La2YLi3O6 (C2/m)

This crystal was built from La2YCu3O6 (C2/m; itself made from LaCuO2 by substitution) by replacing Cu by Li.

Method
We optimised the atoms and lattice with plane-wave PBEsol in VASP, keeping the symmetry. We then ran mBJ (VASP) on the result. For comparison we relaxed it with the machine-learned potential SevenNet-l3i5.

Computing times, on virtual CPUs of a shared Intel Xeon server
Method | k-points | One run
PBEsol (VASP) | 7×4×7 | 3.1 min on 4 CPUs
mBJ (VASP) | 7×4×7 | 8.5 min on 4 CPUs
SevenNet-l3i5 | n/a | under 1 s on 1 CPU
One run is the wall time to compute the 12-atom cell from scratch, at fixed geometry with those k-points, plus any analysis of its bands, orbitals and charges, which differs between methods.

Structure
The crystal is monoclinic (C2/m). Its primitive cell in POSCAR format:
La2YLi3O6
1.0
-3.6369 0 0
0 -1.2605 7.1045
1.8185 7.7311 -0.1955
O Li Y La
6 3 1 2
Direct
0.9387 0.1857 0.8774
0.4072 0.5016 0.8144
0.2684 0.8391 0.5367
0.7316 0.1609 0.4633
0.5928 0.4984 0.1856
0.0613 0.8143 0.1226
0 0 0
0.3414 0.6767 0.6828
0.6586 0.3233 0.3172
0 0.5 0
0.6651 0.8249 0.3303
0.3349 0.1751 0.6697

La has 6 O at 2.40 to 2.44 Å; Y has 6 O at 2.28 to 2.32 Å.

Properties
Band gap (eV): PBEsol gives 3.13, mBJ gives 5.32
Formation energy (eV/atom): PBEsol gives −2.826, SevenNet-l3i5 gives −2.765
Volume per atom (Å³): PBEsol gives 16.57, SevenNet-l3i5 gives 17.23
Bulk modulus (GPa): SevenNet-l3i5 gives 87
Harmonic-mean electron mass (m_e): PBEsol gives 0.531
Harmonic-mean hole mass (m_e): PBEsol gives 2.28

In PBEsol the gap is indirect; the valence edge is mainly O p.

Stability
At 0 K, SevenNet-l3i5 finds no imaginary vibration in a supercell of 24 atoms.